Monoclinic Li2ScTaSe4 from first principles

The starting structure is that of LiZrSe2 (P-3m1), with Zr replaced by equal parts of Sc and Ta in one ordered arrangement.

PBE: plane-wave DFT (VASP), gave the structure
PET-OMAD-S: machine-learned potential, relaxed for itself

Computing times, on virtual CPUs of a shared server
Method | k-points | One run
PBE (VASP) | 6×11×6 | 3.2 min on 4 CPUs
PET-OMAD-S | n/a | under 1 s on 1 CPU
One run is the wall time to compute the 8-atom cell from scratch, at fixed geometry with those k-points, plus any analysis of its bands, orbitals and charges, which differs between methods.

A machine-learned potential finds that this structure, once disturbed, distorts and gains at least 23 meV per atom. The density of states is a broadened average over interpolated bands, and can be 20% or more from the value at the Fermi level itself.

Monoclinic, P2/m (No. 10), with a = 6.439 Å, b = 3.676 Å, c = 6.590 Å, β = 90.2°
Li 1c (0, 0, 1/2), 1h (1/2, 1/2, 1/2)
Sc 1e (1/2, 1/2, 0)
Se 2m (0.326, 0, 0.247), 2n (0.162, 1/2, 0.756)
Ta 1a (0, 0, 0)

Property | PBE | PET-OMAD-S
Formation energy (eV/atom) | −1.200 | −1.232
Volume per atom (Å³) | 19.49 | 18.66
Bulk modulus (GPa) | n/a | 55
Density of states at E_F (states/eV per atom) | 0.42 | n/a

It has no band gap in PBE, and the states at the Fermi level are mainly Ta d.

At 0 K, PET-OMAD-S finds it unstable, with imaginary vibration in a supercell of 64 atoms (down to 115i cm⁻¹).